Relaxed structures: Zr4InGeN2

One point defect at a time was put into Zr4InGeN2: In vacancy; Ge-on-In antisite. The perfect cell has 32 atoms. Its lattice was held, and the atoms relaxed.

Zr4InGeN2 (P-6m2), relaxed in r2SCAN+D3(BJ):
{"group": "P-6m2", "cell": {"a": 3.282, "c": 14.11}, "sites": [["Ge", "1d", "1/3", "2/3", 0.5], ["In", "1a", 0, 0, 0], ["N", "2i", "2/3", "1/3", 0.2617], ["Zr", "2g", 0, 0, 0.3515], ["Zr", "2h", "1/3", "2/3", 0.1745]]}

A neutral In vacancy in Zr4InGeN2 (P-6m2), 32-atom cell, relaxed in r2SCAN:
{"group": "P-6m2", "cell": {"a": 6.597, "c": 14.157}, "sites": [["Ge", "1f", "2/3", "1/3", 0.5], ["Ge", "3k", 0.1648, 0.3296, 0.5], ["In", "3j", 0.5024, 0.0048, 0], ["N", "2h", "1/3", "2/3", 0.2561], ["N", "6n", 0.3361, 0.1681, 0.2604], ["Zr", "2g", 0, 0, 0.3477], ["Zr", "2i", "2/3", "1/3", 0.1737], ["Zr", "6n", 0.0008, 0.5004, 0.3494], ["Zr", "6n", 0.165, 0.3299, 0.1737]]}

A neutral In vacancy in Zr4InGeN2 (P-6m2), 32-atom cell, relaxed in PBEsol:
{"group": "P-6m2", "cell": {"a": 6.503, "c": 14.203}, "sites": [["Ge", "1f", "2/3", "1/3", 0.5], ["Ge", "3k", 0.1652, 0.3304, 0.5], ["In", "3j", 0.5021, 0.0042, 0], ["N", "2h", "1/3", "2/3", 0.2558], ["N", "6n", 0.3354, 0.1677, 0.2592], ["Zr", "2g", 0, 0, 0.3466], ["Zr", "2i", "2/3", "1/3", 0.1729], ["Zr", "6n", 0.0004, 0.5002, 0.3479], ["Zr", "6n", 0.1656, 0.3311, 0.173]]}

A neutral In vacancy in Zr4InGeN2 (P-6m2), 32-atom cell, relaxed in r2SCAN+D3(BJ):
{"group": "P-6m2", "cell": {"a": 6.564, "c": 14.11}, "sites": [["Ge", "1f", "2/3", "1/3", 0.5], ["Ge", "3k", 0.1649, 0.3299, 0.5], ["In", "3j", 0.5023, 0.0046, 0], ["N", "2h", "1/3", "2/3", 0.256], ["N", "6n", 0.336, 0.168, 0.2602], ["Zr", "2g", 0, 0, 0.3479], ["Zr", "2i", "2/3", "1/3", 0.1732], ["Zr", "6n", 0.0009, 0.5004, 0.3495], ["Zr", "6n", 0.1649, 0.3297, 0.173]]}

A neutral Ge-on-In antisite in Zr4InGeN2 (P-6m2), 32-atom cell, relaxed in r2SCAN:
{"group": "P-6m2", "cell": {"a": 6.597, "c": 14.157}, "sites": [["Ge", "1a", 0, 0, 0], ["Ge", "1f", "2/3", "1/3", 0.5], ["Ge", "3k", 0.1685, 0.337, 0.5], ["In", "3j", 0.5031, 0.0062, 0], ["N", "2h", "1/3", "2/3", 0.259], ["N", "6n", 0.3308, 0.1654, 0.26], ["Zr", "2g", 0, 0, 0.3502], ["Zr", "2i", "2/3", "1/3", 0.1745], ["Zr", "6n", 0.0006, 0.5003, 0.3491], ["Zr", "6n", 0.1654, 0.3309, 0.1701]]}

A neutral Ge-on-In antisite in Zr4InGeN2 (P-6m2), 32-atom cell, relaxed in PBEsol:
{"group": "P-6m2", "cell": {"a": 6.503, "c": 14.203}, "sites": [["Ge", "1d", "1/3", "2/3", 0.5], ["Ge", "1e", "2/3", "1/3", 0], ["Ge", "3k", 0.3309, 0.1655, 0.5], ["In", "3j", 0.1693, 0.3385, 0], ["N", "2g", 0, 0, 0.2573], ["N", "6n", 0.501, 0.002, 0.2584], ["Zr", "2h", "1/3", "2/3", 0.1733], ["Zr", "2i", "2/3", "1/3", 0.348], ["Zr", "6n", 0.1664, 0.3327, 0.3472], ["Zr", "6n", 0.3356, 0.1678, 0.1695]]}

A neutral Ge-on-In antisite in Zr4InGeN2 (P-6m2), 32-atom cell, relaxed in r2SCAN+D3(BJ):
{"group": "P-6m2", "cell": {"a": 6.564, "c": 14.11}, "sites": [["Ge", "1d", "1/3", "2/3", 0.5], ["Ge", "1e", "2/3", "1/3", 0], ["Ge", "3k", 0.3292, 0.1646, 0.5], ["In", "3j", 0.1698, 0.3395, 0], ["N", "2g", 0, 0, 0.2587], ["N", "6n", 0.5013, 0.0026, 0.2599], ["Zr", "2h", "1/3", "2/3", 0.1741], ["Zr", "2i", "2/3", "1/3", 0.3504], ["Zr", "6n", 0.1664, 0.3327, 0.3492], ["Zr", "6n", 0.3359, 0.1679, 0.1696]]}
